Computed properties of Ca2La2AlGa3Si4 (Cm)

Ca2La2AlGa3Si4 was built from CaLaAl2Si2 (P-3m1) by replacing 75% of the Al by Ga in an ordered pattern.

The DFT code relaxed the cell in r2SCAN, with the DFT code's soft PAW datasets, plane waves to 500 eV, Gaussian smearing of 0.1 eV. A copy was also relaxed with the hybrid HSE06 and PBEsol.

Computing times, on virtual CPUs of a shared Intel Xeon server
Method | k-points | One run
r2SCAN | 7×7×7 | 3.3 min on 2 CPUs
PBEsol | 7×7×7 | 3.6 min on 1 CPU
r2SCAN+SOC | 7×7×7 | 6.4 min on 4 CPUs
HSE06 | 7×7×7 | 4.2 min on 12 CPUs
One run is the wall time to compute the 12-atom cell from scratch, at fixed geometry with those k-points, plus any analysis of its bands, orbitals and charges, which differs between methods.

HSE06 tends to make a metal's bands too wide and its moments too large, so a GGA is often nearer to measurement. The density of states is a broadened average over interpolated bands, and can be 20% or more from the value at the Fermi level itself.

data_Ca2La2AlGa3Si4
_symmetry_space_group_name_H-M 'Cm'
_symmetry_Int_Tables_number 8
_cell_length_a 19.333
_cell_length_b 4.145
_cell_length_c 7.182
_cell_angle_alpha 90
_cell_angle_beta 111.77
_cell_angle_gamma 90
loop_
_atom_site_label
_atom_site_fract_x
_atom_site_fract_y
_atom_site_fract_z
Al1 0.1241 0 0.7905
Ga1 0.6301 0 0.2974
Ga2 0.8688 0 0.203
Ga3 0.3677 0 0.7002
Si1 0.3851 0 0.0517
Si2 0.8883 0 0.5552
Si3 0.6191 0 0.9541
Si4 0.1166 0 0.4484
Ca1 0.0002 0 0.0034
Ca2 0.4997 0 0.4961
La1 0.2503 0 0.2503
La2 0.75 0 0.7498

Formation energy (eV/atom): r2SCAN gives −0.625, HSE06 gives −0.591, PBEsol gives −0.584
Volume per atom (Å³): r2SCAN gives 22.27, HSE06 gives 22.23, PBEsol gives 21.45
Bulk modulus (GPa): PBEsol gives 67
Density of states within 0.4 eV of E_F (states/eV per atom): r2SCAN gives 0.39, HSE06 gives 0.33, PBEsol gives 0.43
Shear modulus (GPa): PBEsol gives 50

It has no band gap in r2SCAN. It has none in HSE06 either.

At 0 K, r2SCAN finds no imaginary vibration at the zone centre.